Orthorhombic Cr2IrC2 from first principles

The starting structure is that of V2IrB2 (Pnnm), with V replaced by Cr, and B replaced by C.

VASP relaxed the atoms and the lattice in PBE, with PBE PAW potentials (C, Cr_pv, Ir), a 520 eV cutoff, Gaussian smearing of 0.1 eV and 4×3×10 k-points along the computed cell's own vectors. The spins are collinear and spin–orbit coupling is left out, so no moment has an orbital part. An atom's moment is the part within a sphere round it, so the atoms' moments needn't add up to the cell's. In a test, such moments on V to Ni lay typically 0.2 to 0.4 μB from measured ordered moments. In a test, a search of spin orders like the one below ended with antiparallel spins for three in four known antiferromagnets, and with parallel ones for seven in eight ferromagnets.

Computing times, on virtual CPUs of a shared server
Method | k-points | Work | Runs | Total CPU time
PBE (VASP) | 4×3×10 | 1 cell of 20 atoms, relaxed | 10 | 6.4 h
A total includes any relaxation, mostly from another method's geometry, and further runs for band edges, spin states, other properties or references, whose cells and meshes can differ.

The atoms moved far, or the cell changed much in shape, as it relaxed. So its bonds may not be those of the starting structure. The PBE formation energy is against the pure elements, each relaxed by the same method, and has no fitted corrections. In a test on known compounds, such values lay typically 0.05 eV per atom from measured enthalpies, and over 0.18 in one case of ten.

The crystal is orthorhombic (Immm). Its 20-atom cell in POSCAR format:
Cr2IrC2
1.0
7.4625 0 0
0 9.8697 0
0 0 2.7379
C Cr Ir
8 8 4
Direct
0.2601 0.5 0.5
0.7399 0.5 0.5
0.2399 0 0
0.7601 0 0
0 0.3018 0.5
0 0.6982 0.5
0.5 0.8018 0
0.5 0.1982 0
0.6819 0.1392 0.5
0.318 0.8608 0.5
0.8181 0.6392 0
0.182 0.3608 0
0.6819 0.8608 0.5
0.318 0.1392 0.5
0.8181 0.3608 0
0.182 0.6392 0
0.5 0.3663 0.5
0.5 0.6337 0.5
0 0.8663 0
0 0.1337 0

Spin moments in μB, in the same order of atoms:
PBE: 0.00 0.00 0.00 0.00 0.00 0.00 0.00 0.00 0.74 0.74 0.74 0.74 −0.74 −0.74 −0.74 −0.74 0.00 0.00 0.00 0.00

Property | Method and value
Net spin moment of the 20-atom cell | PBE gives 0.00 μB
Formation energy | PBE gives 0.201 eV/atom
Volume | PBE gives 10.08 Å³ per atom

In PBE the state given has antiparallel spins that cancel, and no gap or one of under 0.1 eV. Its spins started with sizes of 3 μB on Cr. The crystal was first relaxed from a start with parallel spins, and two other patterns of signs were then tried at that geometry. The lower lay 2 meV per atom of Cr below the first state, so it was relaxed in its turn and is the one given. The first had no atom with a moment of 0.1 μB or more, with a net moment of 0.00 μB for this cell. So small a difference leaves the true order open. The relaxation kept the symmetry of the atoms and their starting spins. Any distortions of under 0.02 Å were then averaged out. The crystal started in the space group Pnnm and ended in Immm. That change may belong to this one state at 0 K, and need not be seen in a sample.

As the formation energy is positive, the crystal is unstable against its elements in this method.